Relaxed structures: LaMoO4

In LaMoO4, a fraction x of the Mo atoms was replaced by Cr. Every composition used one cell of 12 atoms with 2 of these sites, and the atoms and the lattice relaxed.

LaMoO4 (C2/c), spin-polarized, relaxed in PBEsol:
{"group": "C2/c", "cell": {"a": 7.086, "b": 11.434, "c": 5.108, "beta": 129.29}, "sites": [["La", "4e", 0, 0.133, 0.75], ["Mo", "4e", 0, 0.4066, 0.25], ["O", "8f", 0.1329, 0.2983, 0.1406], ["O", "8f", 0.2305, 0.4686, 0.6941]]}

LaCrO4 (I41/a), spin-polarized, relaxed in PBEsol:
{"group": "I4_1/a", "origin": 2, "cell": {"a": 5.142, "c": 11.863}, "sites": [["Cr", "4b", 0, 0.25, 0.625], ["La", "4a", 0, 0.25, 0.125], ["O", "16f", 0.1245, 0.0014, 0.299]]}

LaCrO4 (I41/a), spin-polarized, relaxed in HSE06:
{"group": "I4_1/a", "origin": 2, "cell": {"a": 5.165, "c": 11.966}, "sites": [["Cr", "4b", 0, 0.25, 0.625], ["La", "4a", 0, 0.25, 0.125], ["O", "16f", 0.1236, 0.4997, 0.3013]]}
